Relaxed structures: Pt5AuZn2

One point defect at a time was put into Pt5AuZn2: Au-on-Pt antisite (site 1 of 3); Zn-on-Pt antisite (site 3 of 3); Au vacancy. The perfect cell has 32 atoms. Its lattice was held, and the atoms relaxed.

Pt5AuZn2 (Pbam), relaxed in r2SCAN:
{"group": "Pbam", "cell": {"a": 5.527, "b": 11.062, "c": 3.942}, "sites": [["Au", "2c", 0, 0.5, 0], ["Pt", "2a", 0, 0, 0], ["Pt", "4g", 0.0054, 0.2485, 0], ["Pt", "4h", 0.2468, 0.872, 0.5], ["Zn", "4h", 0.2459, 0.1265, 0.5]]}

Pt5AuZn2 (Pbam), relaxed in PBEsol:
{"group": "Pbam", "cell": {"a": 5.498, "b": 11.002, "c": 3.916}, "sites": [["Au", "2c", 0, 0.5, 0], ["Pt", "2a", 0, 0, 0], ["Pt", "4g", 0.0031, 0.2485, 0], ["Pt", "4h", 0.248, 0.8722, 0.5], ["Zn", "4h", 0.2459, 0.1262, 0.5]]}

A neutral Au-on-Pt antisite (site 1 of 3) in Pt5AuZn2 (Pbam), 32-atom cell, relaxed in r2SCAN:
{"group": "C2/m", "cell": {"a": 11.055, "b": 7.884, "c": 11.062, "beta": 90.0}, "sites": [["Au", "2a", 0, 0, 0], ["Au", "2c", 0, 0, 0.5], ["Au", "2d", 0, 0.5, 0.5], ["Au", "4i", 0.2494, 0.5, 0.0006], ["Pt", "2b", 0, 0.5, 0], ["Pt", "4i", 0.0013, 0, 0.2507], ["Pt", "4i", 0.0024, 0.5, 0.2489], ["Pt", "4i", 0.247, 0, 0.7477], ["Pt", "4i", 0.249, 0.5, 0.7487], ["Pt", "4i", 0.2497, 0, 0.4998], ["Pt", "8j", 0.1244, 0.251, 0.871], ["Pt", "8j", 0.1269, 0.2502, 0.373], ["Zn", "8j", 0.1239, 0.2536, 0.129], ["Zn", "8j", 0.127, 0.2509, 0.6263]]}

A neutral Au-on-Pt antisite (site 1 of 3) in Pt5AuZn2 (Pbam), 32-atom cell, relaxed in PBEsol:
{"group": "C2/m", "cell": {"a": 10.997, "b": 7.831, "c": 11.002, "beta": 90.0}, "sites": [["Au", "2a", 0, 0, 0], ["Au", "2c", 0, 0, 0.5], ["Au", "2d", 0, 0.5, 0.5], ["Au", "4i", 0.2494, 0.5, 0.0005], ["Pt", "2b", 0, 0.5, 0], ["Pt", "4i", 0.0004, 0, 0.2507], ["Pt", "4i", 0.0015, 0.5, 0.2488], ["Pt", "4i", 0.2479, 0, 0.7479], ["Pt", "4i", 0.2496, 0, 0.5], ["Pt", "4i", 0.2498, 0.5, 0.7485], ["Pt", "8j", 0.1249, 0.2509, 0.8713], ["Pt", "8j", 0.1264, 0.2503, 0.373], ["Zn", "8j", 0.1238, 0.253, 0.1284], ["Zn", "8j", 0.1269, 0.2509, 0.626]]}

A neutral Zn-on-Pt antisite (site 3 of 3) in Pt5AuZn2 (Pbam), 32-atom cell, relaxed in r2SCAN:
32
Lattice="-5.5273 0 -3.9419 5.5273 0 -3.9419 0 -11.0619 0" pbc="T T T"
Pt -0.01 -2.732 -7.847
Pt 0.007 -0.014 -7.815
Pt -1.392 -9.647 -5.913
Zn 1.345 -9.595 -5.913
Zn -1.397 -6.927 -5.913
Pt 1.396 -6.922 -5.913
Zn 1.403 -4.187 -5.913
Pt -1.379 -4.115 -5.913
Zn -1.442 -1.417 -5.913
Zn 1.332 -1.438 -5.913
Pt -2.76 -5.527 -3.967
Pt 2.733 -2.758 -4.022
Pt -0.01 -2.732 -3.978
Pt 0.007 -0.014 -4.011
Au 2.754 -0.019 -4.019
Pt -5.508 -8.314 -3.939
Pt -2.748 -8.291 -3.94
Pt 0.019 -8.314 -3.944
Pt 2.78 -8.291 -3.944
Au 0.009 -5.522 -3.922
Pt 2.767 -5.527 -3.917
Pt -2.795 -2.758 -3.862
Au -2.774 -0.019 -3.865
Zn 1.349 -9.689 -1.971
Pt -1.365 -9.629 -1.971
Pt 1.409 -6.962 -1.971
Zn -1.41 -6.93 -1.971
Pt -1.407 -4.156 -1.971
Zn 1.433 -4.089 -1.971
Zn -1.267 -1.414 -1.971
Pt 1.385 -1.398 -1.971
Au 0.009 -5.522 -0.02

A neutral Zn-on-Pt antisite (site 3 of 3) in Pt5AuZn2 (Pbam), 32-atom cell, relaxed in PBEsol:
32
Lattice="-5.4983 0 -3.9156 5.4983 0 -3.9156 0 -11.0017 0" pbc="T T T"
Pt -0.002 -2.72 -7.801
Pt 0.007 -0.013 -7.771
Pt -1.383 -9.594 -5.873
Zn 1.343 -9.554 -5.873
Zn -1.391 -6.886 -5.873
Pt 1.386 -6.886 -5.873
Zn 1.394 -4.155 -5.873
Pt -1.372 -4.094 -5.873
Zn -1.421 -1.403 -5.873
Zn 1.336 -1.424 -5.873
Pt 2.728 -2.746 -3.984
Pt 0.007 -0.013 -3.976
Au 2.74 -0.017 -3.979
Pt -5.487 -8.269 -3.913
Pt 0.011 -8.269 -3.918
Pt -2.74 -8.244 -3.913
Pt 2.758 -8.244 -3.918
Pt -2.748 -5.497 -3.934
Au 0.005 -5.494 -3.902
Pt 2.75 -5.497 -3.897
Pt -0.002 -2.72 -3.946
Au -2.758 -0.017 -3.852
Pt -2.771 -2.746 -3.848
Pt -1.363 -9.584 -1.958
Zn 1.345 -9.635 -1.958
Zn -1.399 -6.891 -1.958
Pt 1.393 -6.918 -1.958
Pt -1.394 -4.13 -1.958
Zn 1.418 -4.079 -1.958
Zn -1.273 -1.4 -1.958
Pt 1.379 -1.391 -1.958
Au 0.005 -5.494 -0.014

A neutral Au vacancy in Pt5AuZn2 (Pbam), 32-atom cell, relaxed in r2SCAN:
{"group": "C2/m", "cell": {"a": 11.055, "b": 7.884, "c": 11.062, "beta": 90.0}, "sites": [["Au", "2d", 0, 0.5, 0.5], ["Au", "4i", 0.2498, 0.5, 0.9993], ["Pt", "2a", 0, 0, 0], ["Pt", "2b", 0, 0.5, 0], ["Pt", "4i", 0.0038, 0, 0.256], ["Pt", "4i", 0.0044, 0.5, 0.2496], ["Pt", "4i", 0.2428, 0, 0.5011], ["Pt", "4i", 0.2456, 0, 0.7467], ["Pt", "4i", 0.246, 0.5, 0.7442], ["Pt", "8j", 0.1225, 0.2494, 0.8697], ["Pt", "8j", 0.1257, 0.2465, 0.3764], ["Zn", "8j", 0.1202, 0.2402, 0.6206], ["Zn", "8j", 0.1233, 0.2485, 0.128]]}

A neutral Au vacancy in Pt5AuZn2 (Pbam), 32-atom cell, relaxed in PBEsol:
{"group": "C2/m", "cell": {"a": 10.997, "b": 7.831, "c": 11.002, "beta": 90.0}, "sites": [["Au", "2d", 0, 0.5, 0.5], ["Au", "4i", 0.2498, 0.5, 0.9997], ["Pt", "2a", 0, 0, 0], ["Pt", "2b", 0, 0.5, 0], ["Pt", "4i", 0.0027, 0, 0.2549], ["Pt", "4i", 0.0028, 0.5, 0.2498], ["Pt", "4i", 0.2444, 0, 0.5001], ["Pt", "4i", 0.2469, 0, 0.7463], ["Pt", "4i", 0.2473, 0.5, 0.745], ["Pt", "8j", 0.1234, 0.2494, 0.8701], ["Pt", "8j", 0.1253, 0.2464, 0.3759], ["Zn", "8j", 0.1208, 0.2404, 0.6205], ["Zn", "8j", 0.1232, 0.249, 0.1275]]}
